Relaxed structures: CdMgS2

One point defect at a time was put into CdMgS2: Cd vacancy; O interstitial. The perfect cell has 36 atoms. Its lattice was held, and the atoms relaxed.

A neutral O interstitial in CdMgS2 (P3m1), 36-atom cell, relaxed in PBE:
37
Lattice="6.1844 -3.5706 6.672 0 -7.1411 -6.672 6.1844 3.5706 -6.672" pbc="T T T"
Cd 6.174 -3.572 -9.97
S 6.147 -3.65 -7.416
Mg 2.06 -5.944 -6.765
Mg 6.164 -6.013 -6.68
Mg 10.302 -5.978 -6.68
Mg 4.147 -2.354 -6.732
Mg 8.231 -2.646 -6.603
Mg 6.248 1.315 -6.612
S 2.061 -6.065 -4.309
S 4.153 -2.364 -4.279
S 6.172 -5.949 -4.204
S 10.304 -5.942 -4.204
S 8.228 -2.398 -4.174
S 6.155 1.184 -4.164
Cd 2.062 -3.632 -3.639
Cd 4.129 -7.189 -3.333
Cd 8.239 -7.136 -3.311
Cd 6.147 -3.577 -3.253
Cd 10.316 -3.564 -3.287
Cd 4.095 -0.014 -3.313
Cd 8.231 0.009 -3.3
S 2.393 -4.076 -1.125
S 4.142 -7.207 -0.769
S 4.115 -0.001 -0.768
S 8.24 -7.101 -0.744
S 6.158 -3.515 -0.709
S 10.405 -3.529 -0.732
S 8.245 -0.017 -0.733
O 1.963 -2.693 -0.234
Mg 6.148 -5.909 -0.06
Mg 3.965 -2.355 -0.002
Mg 8.271 -2.398 -0.028
S 6.164 -5.946 2.414
S 8.246 -2.371 2.446
S 4.12 -2.425 2.457
Cd 6.195 -3.574 3.337
S 6.164 -3.514 5.89
